Relaxed structures: Ca2PN3

Films of Ca2PN3 with (001) faces were cut to different thicknesses. Each has the bulk's composition, and bare surfaces. The in-plane lattice was held at the bulk's, and all atoms relaxed.

Ca2PN3 (Cmce), relaxed in HSE06:
{"group": "Cmce", "cell": {"a": 5.182, "b": 10.31, "c": 11.241}, "sites": [["Ca", "8f", 0, 0.0526, 0.8578], ["Ca", "8f", 0, 0.1379, 0.4261], ["N", "8e", 0.25, 0.212, 0.25], ["N", "8f", 0, 0.0892, 0.6403], ["N", "8f", 0, 0.1605, 0.0509], ["P", "8f", 0, 0.2444, 0.6654]]}

Ca2PN3 (Cmce), relaxed in r2SCAN+D3(BJ):
{"group": "Cmce", "cell": {"a": 5.164, "b": 10.239, "c": 11.202}, "sites": [["Ca", "8f", 0, 0.052, 0.8573], ["Ca", "8f", 0, 0.1375, 0.4261], ["N", "8e", 0.25, 0.2102, 0.25], ["N", "8f", 0, 0.0885, 0.6404], ["N", "8f", 0, 0.16, 0.0495], ["P", "8f", 0, 0.2448, 0.6649]]}

The (001) surface of Ca2PN3 (Cmce), 5.6 Å film, relaxed in HSE06:
12
Lattice="5.182 0 0 -2.591 5.1551 0 0 0 17.5096" pbc="T T F"
N 2.591 1.618 6.55
Ca 0 1.286 6.823
N 2.591 4.27 7.541
Ca 0 4.703 7.617
P 2.591 2.654 7.763
N 1.296 2.201 8.755
N 3.887 2.201 8.755
P 0 2.654 9.747
Ca 2.591 4.703 9.893
N 0 4.27 9.969
Ca 2.591 1.286 10.687
N 0 1.618 10.959

The (001) surface of Ca2PN3 (Cmce), 5.6 Å film, relaxed in PBEsol:
12
Lattice="5.1758 0 0 -2.5879 5.1278 0 0 0 17.5096" pbc="T T F"
N 2.588 1.598 6.534
Ca 0 1.287 6.829
N 2.588 4.263 7.547
Ca 0 4.69 7.627
P 2.588 2.638 7.754
N 1.294 2.166 8.755
N 3.882 2.166 8.755
P 0 2.638 9.756
Ca 2.588 4.69 9.882
N 0 4.263 9.963
Ca 2.588 1.287 10.681
N 0 1.598 10.975

The (001) surface of Ca2PN3 (Cmce), 5.6 Å film, relaxed in r2SCAN:
12
Lattice="5.188 0 0 -2.594 5.1507 0 0 0 17.5096" pbc="T T F"
N 2.594 1.615 6.543
Ca 0 1.29 6.819
N 2.594 4.271 7.54
Ca 0 4.698 7.616
P 2.594 2.651 7.757
N 1.297 2.191 8.755
N 3.891 2.191 8.755
P 0 2.651 9.752
Ca 2.594 4.698 9.894
N 0 4.271 9.97
Ca 2.594 1.29 10.691
N 0 1.615 10.967

The (001) surface of Ca2PN3 (Cmce), 5.6 Å film, relaxed in r2SCAN+D3(BJ):
12
Lattice="5.1633 0 0 -2.5817 5.1201 0 0 0 17.5096" pbc="T T F"
N 2.582 1.606 6.535
Ca 0 1.287 6.807
N 2.582 4.249 7.539
Ca 0 4.671 7.623
P 2.582 2.633 7.756
N 1.291 2.17 8.755
N 3.872 2.17 8.755
P 0 2.633 9.754
Ca 2.582 4.671 9.886
N 0 4.249 9.97
Ca 2.582 1.287 10.703
N 0 1.606 10.974

The (001) surface of Ca2PN3 (Cmce), 11.2 Å film, relaxed in HSE06:
24
Lattice="5.182 0 0 -2.591 5.1551 0 0 0 23.1022" pbc="T T F"
N 2.591 1.647 6.508
Ca 0 1.295 6.778
N 2.591 4.289 7.542
P 2.591 2.678 7.721
Ca 0 4.782 7.666
N 1.29 2.201 8.707
N 3.892 2.201 8.707
P 0 2.64 9.665
N 0 4.243 9.988
Ca 2.591 4.592 9.981
Ca 2.591 1.44 10.717
N 0 1.659 10.957
N 2.591 3.496 12.145
Ca 0 3.715 12.385
Ca 0 0.563 13.122
N 2.591 0.912 13.114
P 2.591 2.515 13.437
N -1.301 2.954 14.395
N 1.301 2.954 14.395
Ca 2.591 0.373 15.436
P 0 2.477 15.381
N 0 0.866 15.561
Ca 2.591 3.861 16.324
N 0 3.508 16.594

The (001) surface of Ca2PN3 (Cmce), 11.2 Å film, relaxed in PBEsol:
24
Lattice="5.1758 0 0 -2.5879 5.1278 0 0 0 23.1022" pbc="T T F"
N 2.588 1.627 6.506
Ca 0 1.295 6.798
N 2.588 4.283 7.561
P 2.588 2.663 7.725
Ca 0 4.769 7.689
N 1.289 2.167 8.72
N 3.887 2.167 8.72
P 0 2.625 9.685
N 0 4.237 9.997
Ca 2.588 4.579 9.984
Ca 2.588 1.431 10.719
N 0 1.642 10.986
N 2.588 3.486 12.116
Ca 0 3.697 12.383
Ca 0 0.548 13.118
N 2.588 0.891 13.105
P 2.588 2.503 13.418
N -1.299 2.96 14.382
N 1.299 2.96 14.382
Ca 2.588 0.359 15.413
P 0 2.465 15.378
N 0 0.845 15.541
Ca 2.588 3.833 16.304
N 0 3.501 16.596

The (001) surface of Ca2PN3 (Cmce), 11.2 Å film, relaxed in r2SCAN:
24
Lattice="5.188 0 0 -2.594 5.1507 0 0 0 23.1022" pbc="T T F"
N 2.594 1.648 6.497
Ca 0 1.302 6.771
N 2.594 4.293 7.538
P 2.594 2.679 7.712
Ca 0 4.781 7.663
N 1.292 2.194 8.705
N 3.896 2.194 8.705
P 0 2.638 9.667
N 0 4.245 9.988
Ca 2.594 4.589 9.978
Ca 2.594 1.437 10.713
N 0 1.655 10.961
N 2.594 3.495 12.141
Ca 0 3.713 12.389
Ca 0 0.562 13.124
N 2.594 0.906 13.115
P 2.594 2.513 13.436
N -1.302 2.956 14.397
N 1.302 2.956 14.397
Ca 2.594 0.369 15.439
P 0 2.472 15.39
N 0 0.858 15.564
Ca 2.594 3.849 16.331
N 0 3.503 16.605

The (001) surface of Ca2PN3 (Cmce), 11.2 Å film, relaxed in r2SCAN+D3(BJ):
24
Lattice="5.1633 0 0 -2.5817 5.1201 0 0 0 23.1022" pbc="T T F"
N 2.582 1.644 6.496
Ca 0 1.304 6.768
N 2.582 4.277 7.548
P 2.582 2.666 7.718
Ca 0 4.761 7.679
N 1.287 2.176 8.711
N 3.876 2.176 8.711
P 0 2.621 9.673
N 0 4.224 9.994
Ca 2.582 4.565 9.981
Ca 2.582 1.428 10.717
N 0 1.643 10.968
N 2.582 3.478 12.134
Ca 0 3.692 12.385
Ca 0 0.555 13.122
N 2.582 0.896 13.108
P 2.582 2.5 13.43
N -1.294 2.944 14.391
N 1.294 2.944 14.391
Ca 2.582 0.359 15.423
P 0 2.454 15.385
N 0 0.843 15.555
Ca 2.582 3.816 16.334
N 0 3.476 16.606

The (001) surface of Ca2PN3 (Cmce), 16.8 Å film, relaxed in HSE06:
36
Lattice="5.182 0 0 -2.591 5.1551 0 0 0 28.6947" pbc="T T F"
N 2.591 1.63 6.497
Ca 0 1.279 6.766
N 2.591 4.273 7.525
Ca 0 4.761 7.646
P 2.591 2.662 7.709
N 1.289 2.188 8.695
N 3.893 2.188 8.695
P 0 2.63 9.655
N 0 4.235 9.97
Ca 2.591 4.592 9.961
Ca 2.591 1.431 10.699
N 0 1.652 10.95
N 2.591 3.493 12.113
Ca 0 3.726 12.364
Ca 0 0.54 13.132
N 2.591 0.912 13.111
P 2.591 2.511 13.398
N -1.296 2.958 14.347
N 1.296 2.958 14.347
P 0 2.511 15.296
Ca 2.591 0.54 15.563
N 0 0.912 15.583
Ca 2.591 3.726 16.331
N 0 3.493 16.582
N 2.591 1.652 17.745
Ca 0 1.431 17.996
N 2.591 4.235 18.725
Ca 0 4.592 18.734
P 2.591 2.63 19.04
N 1.302 2.188 20
N 3.88 2.188 20
P 0 2.662 20.986
Ca 2.591 4.761 21.049
N 0 4.273 21.17
Ca 2.591 1.279 21.929
N 0 1.63 22.198

The (001) surface of Ca2PN3 (Cmce), 16.8 Å film, relaxed in PBEsol:
36
Lattice="5.1758 0 0 -2.5879 5.1278 0 0 0 28.6947" pbc="T T F"
N 2.588 1.608 6.51
Ca 0 1.278 6.8
N 2.588 4.265 7.558
P 2.588 2.646 7.727
Ca 0 4.745 7.682
N 1.288 2.153 8.722
N 3.888 2.153 8.722
P 0 2.614 9.689
N 0 4.228 9.992
Ca 2.588 4.58 9.977
Ca 2.588 1.422 10.715
N 0 1.635 10.994
N 2.588 3.484 12.097
Ca 0 3.71 12.376
Ca 0 0.528 13.142
N 2.588 0.892 13.117
P 2.588 2.5 13.392
N -1.294 2.967 14.347
N 1.294 2.967 14.347
P 0 2.5 15.303
Ca 2.588 0.528 15.553
N 0 0.892 15.578
Ca 2.588 3.71 16.319
N 0 3.484 16.597
N 2.588 1.635 17.701
Ca 0 1.422 17.98
N 2.588 4.228 18.702
Ca 0 4.58 18.717
P 2.588 2.614 19.006
N 1.3 2.153 19.973
N 3.876 2.153 19.973
P 0 2.646 20.968
Ca 2.588 4.745 21.012
N 0 4.265 21.137
Ca 2.588 1.278 21.895
N 0 1.608 22.185

The (001) surface of Ca2PN3 (Cmce), 16.8 Å film, relaxed in r2SCAN:
36
Lattice="5.188 0 0 -2.594 5.1507 0 0 0 28.6947" pbc="T T F"
N 2.594 1.628 6.485
Ca 0 1.284 6.757
N 2.594 4.274 7.519
Ca 0 4.757 7.641
P 2.594 2.66 7.698
N 1.291 2.179 8.691
N 3.897 2.179 8.691
P 0 2.626 9.654
N 0 4.235 9.966
Ca 2.594 4.589 9.955
Ca 2.594 1.428 10.693
N 0 1.648 10.953
N 2.594 3.492 12.105
Ca 0 3.725 12.365
Ca 0 0.538 13.133
N 2.594 0.907 13.11
P 2.594 2.509 13.394
N -1.297 2.963 14.347
N 1.297 2.963 14.347
P 0 2.509 15.301
Ca 2.594 0.538 15.562
N 0 0.907 15.585
Ca 2.594 3.725 16.329
N 0 3.492 16.589
N 2.594 1.648 17.742
Ca 0 1.428 18.002
N 2.594 4.235 18.728
Ca 0 4.589 18.74
P 2.594 2.626 19.04
N 1.303 2.179 20.004
N 3.885 2.179 20.004
P 0 2.66 20.996
Ca 2.594 4.757 21.054
N 0 4.274 21.176
Ca 2.594 1.284 21.938
N 0 1.628 22.21

The (001) surface of Ca2PN3 (Cmce), 16.8 Å film, relaxed in r2SCAN+D3(BJ):
36
Lattice="5.1633 0 0 -2.5817 5.1201 0 0 0 28.6947" pbc="T T F"
N 2.582 1.622 6.495
Ca 0 1.284 6.766
N 2.582 4.256 7.54
P 2.582 2.645 7.716
Ca 0 4.734 7.668
N 1.286 2.159 8.708
N 3.878 2.159 8.708
P 0 2.607 9.672
N 0 4.213 9.983
Ca 2.582 4.564 9.968
Ca 2.582 1.417 10.708
N 0 1.633 10.971
N 2.582 3.472 12.106
Ca 0 3.702 12.371
Ca 0 0.529 13.141
N 2.582 0.895 13.115
P 2.582 2.495 13.395
N -1.291 2.953 14.347
N 1.291 2.953 14.347
P 0 2.495 15.299
Ca 2.582 0.529 15.554
N 0 0.895 15.579
Ca 2.582 3.702 16.324
N 0 3.472 16.589
N 2.582 1.633 17.723
Ca 0 1.417 17.986
N 2.582 4.213 18.711
Ca 0 4.564 18.727
P 2.582 2.607 19.022
N 1.296 2.159 19.986
N 3.867 2.159 19.986
P 0 2.645 20.979
Ca 2.582 4.734 21.027
N 0 4.256 21.155
Ca 2.582 1.284 21.929
N 0 1.622 22.199
